Computed properties of MgCdZnS3 (Cm)

MgCdZnS3 was built from MgCdZnO3 (Cm; itself made from ZnO by substitution) by replacing O by S.

Method
Structure relaxed by r2SCAN in our DFT code. Relaxed separately: the hybrid HSE06 (our DFT code).

Computing times, on virtual CPUs of a shared AMD EPYC server
Method | k-points | One run
r2SCAN (our DFT code) | 6×5×6 | 55 s on 1 CPU
r2SCAN+D3(BJ) (our DFT code) | 6×5×6 | 27 s on 1 CPU
mTASK (VASP) | 6×5×6 | not given
HSEsol (VASP) | 4×3×4 | not given
HSE06 (our DFT code) | 4×3×4 | 68 s on 1 CPU
One run is the wall time to compute the 6-atom cell from scratch, at fixed geometry with those k-points, plus any analysis of its bands, orbitals and charges, which differs between methods. Semilocal runs correct the energies, forces and stresses of HSE06 (our DFT code) for a coarse k-mesh, and a single run's time leaves them out.

The formation energy's elemental references include the S8 molecule. For the thermal conductivity, force constants were fitted to randomly displaced supercells, with k-meshes of their own, for the phonons' Boltzmann equation with three-phonon, four-phonon and isotope scattering. The crystal is perfect, ordered and at its 0 K volume, and conduction and scattering by electrons are left out. With r2SCAN or PBEsol, half of about 90 measured crystals came within a fifth and nine in ten within a factor of 2, not counting the softest and most anharmonic, for which no value is given. A random alloy can conduct several times less than an ordered one, and tens of times less if its masses differ widely. A learned potential lacks long-range dipole forces, and is typically 10 to 25% from DFT. The HSE06 k-mesh is coarse, which can put its gap about 0.05 eV off.

Structure
The crystal is monoclinic (Cm). Its primitive cell in extended XYZ format, in Å:
6
Lattice="0 3.9734 0 -2.41 0 5.1176 6.617 -1.9867 -0.005" pbc="T T T"
S 4.71 0 3.781
S 1.306 0 2.025
S 4.21 1.987 0.566
Mg 4.177 1.987 5.091
Zn 3.618 0 1.713
Cd 0.614 1.987 3.437

Properties
Band gap (eV): r2SCAN gives 2.56, HSE06 gives 3.11
Formation energy (eV/atom): r2SCAN gives −1.153, HSE06 gives −1.102
Volume per atom (Å³): r2SCAN gives 22.42, HSE06 gives 22.60
Mean lattice thermal conductivity at 300 K (W/(m K)): r2SCAN gives 9.69

In r2SCAN the gap is direct; the valence edge is mainly S p. mTASK in the program VASP disagrees on the band gap, giving 4.12 eV. The cohesive energies that follow leave out zero-point motion and spin-orbit coupling. Auxiliary-field quantum Monte Carlo (AFQMC, in our DFT code with VASP) gives a cohesive energy of 3.35 ± 0.09 eV/atom at the r2SCAN geometry, while PBEsol gives 3.37, r2SCAN gives 3.32, Hartree-Fock gives 2.23 and the RPA on Hartree-Fock's orbitals gives 3.10.

Stability
At 0 K, r2SCAN finds no imaginary vibration at the zone centre.